Relaxed structures: WIr5

Biaxial strain was applied to WIr5 in the (100) plane. Positive strain is tensile. Indices refer to the conventional cell of the ordered crystal (Amm2). On the hexagonal axes of the simpler crystal in which W and Ir aren't told apart, (100) is of the type {0001}. The atoms and the rest of the lattice relaxed, so that the only stress is the imposed one.

WIr5 (Amm2), relaxed in PBEsol (VASP):
{"group": "Amm2", "cell": {"a": 4.379, "b": 2.745, "c": 14.279}, "sites": [["Ir", "2a", 0, 0, 0.3369], ["Ir", "2a", 0, 0, 0.6677], ["Ir", "2b", 0.5, 0, 0.2235], ["Ir", "2b", 0.5, 0, 0.557], ["Ir", "2b", 0.5, 0, 0.8893], ["W", "2a", 0, 0, 0.0001]]}

WIr5 (Amm2), -2.4% biaxial strain in the (100) plane, relaxed in r2SCAN (VASP):
{"group": "Amm2", "cell": {"a": 4.472, "b": 2.692, "c": 14.005}, "sites": [["Ir", "2a", 0, 0, 0.3325], ["Ir", "2a", 0, 0, 0.6637], ["Ir", "2b", 0.5, 0, 0.1105], ["Ir", "2b", 0.5, 0, 0.4426], ["Ir", "2b", 0.5, 0, 0.7767], ["W", "2a", 0, 0, 0.9997]]}

WIr5 (Amm2), -2.4% biaxial strain in the (100) plane, relaxed in PBEsol (VASP):
{"group": "Amm2", "cell": {"a": 4.451, "b": 2.679, "c": 13.936}, "sites": [["Ir", "2a", 0, 0, 0.3324], ["Ir", "2a", 0, 0, 0.6639], ["Ir", "2b", 0.5, 0, 0.1104], ["Ir", "2b", 0.5, 0, 0.4426], ["Ir", "2b", 0.5, 0, 0.7766], ["W", "2a", 0, 0, 0.9995]]}

WIr5 (Amm2), -1.2% biaxial strain in the (100) plane, relaxed in r2SCAN (VASP):
{"group": "Amm2", "cell": {"a": 4.435, "b": 2.725, "c": 14.177}, "sites": [["Ir", "2a", 0, 0, 0.3367], ["Ir", "2a", 0, 0, 0.6675], ["Ir", "2b", 0.5, 0, 0.2234], ["Ir", "2b", 0.5, 0, 0.5572], ["Ir", "2b", 0.5, 0, 0.8894], ["W", "2a", 0, 0, 0.0002]]}

WIr5 (Amm2), -1.2% biaxial strain in the (100) plane, relaxed in PBEsol (VASP):
{"group": "Amm2", "cell": {"a": 4.414, "b": 2.712, "c": 14.107}, "sites": [["Ir", "2a", 0, 0, 0.3364], ["Ir", "2a", 0, 0, 0.6676], ["Ir", "2b", 0.5, 0, 0.2234], ["Ir", "2b", 0.5, 0, 0.5572], ["Ir", "2b", 0.5, 0, 0.8895], ["W", "2a", 0, 0, 0.0003]]}

WIr5 (Amm2), +1.2% biaxial strain in the (100) plane, relaxed in r2SCAN (VASP):
{"group": "Amm2", "cell": {"a": 4.364, "b": 2.791, "c": 14.521}, "sites": [["Ir", "2a", 0, 0, 0.3377], ["Ir", "2a", 0, 0, 0.6676], ["Ir", "2b", 0.5, 0, 0.2236], ["Ir", "2b", 0.5, 0, 0.5567], ["Ir", "2b", 0.5, 0, 0.8892], ["W", "2a", 0, 0, 0.9997]]}

WIr5 (Amm2), +1.2% biaxial strain in the (100) plane, relaxed in PBEsol (VASP):
{"group": "Amm2", "cell": {"a": 4.344, "b": 2.778, "c": 14.45}, "sites": [["Ir", "2a", 0, 0, 0.3373], ["Ir", "2a", 0, 0, 0.6676], ["Ir", "2b", 0.5, 0, 0.2236], ["Ir", "2b", 0.5, 0, 0.5568], ["Ir", "2b", 0.5, 0, 0.8892], ["W", "2a", 0, 0, 0.9999]]}

WIr5 (Amm2), +2.4% biaxial strain in the (100) plane, relaxed in r2SCAN (VASP):
{"group": "Amm2", "cell": {"a": 4.329, "b": 2.824, "c": 14.694}, "sites": [["Ir", "2a", 0, 0, 0.3383], ["Ir", "2a", 0, 0, 0.6676], ["Ir", "2b", 0.5, 0, 0.2238], ["Ir", "2b", 0.5, 0, 0.5564], ["Ir", "2b", 0.5, 0, 0.8891], ["W", "2a", 0, 0, 0.9993]]}

WIr5 (Amm2), +2.4% biaxial strain in the (100) plane, relaxed in PBEsol (VASP):
{"group": "Amm2", "cell": {"a": 4.31, "b": 2.811, "c": 14.621}, "sites": [["Ir", "2a", 0, 0, 0.3379], ["Ir", "2a", 0, 0, 0.6677], ["Ir", "2b", 0.5, 0, 0.2237], ["Ir", "2b", 0.5, 0, 0.5565], ["Ir", "2b", 0.5, 0, 0.8891], ["W", "2a", 0, 0, 0.9995]]}

WIr5 (Amm2), +2.4% biaxial strain in the (100) plane, other dimensions held, relaxed in r2SCAN (VASP):
{"group": "Amm2", "cell": {"a": 4.398, "b": 2.824, "c": 14.694}, "sites": [["Ir", "2a", 0, 0, 0.3383], ["Ir", "2a", 0, 0, 0.6673], ["Ir", "2b", 0.5, 0, 0.2237], ["Ir", "2b", 0.5, 0, 0.5566], ["Ir", "2b", 0.5, 0, 0.8892], ["W", "2a", 0, 0, 0.9994]]}

WIr5 (Amm2), +2.4% biaxial strain in the (100) plane, other dimensions held, relaxed in PBEsol (VASP):
{"group": "Amm2", "cell": {"a": 4.379, "b": 2.811, "c": 14.621}, "sites": [["Ir", "2a", 0, 0, 0.3379], ["Ir", "2a", 0, 0, 0.6675], ["Ir", "2b", 0.5, 0, 0.2236], ["Ir", "2b", 0.5, 0, 0.5567], ["Ir", "2b", 0.5, 0, 0.8892], ["W", "2a", 0, 0, 0.9997]]}
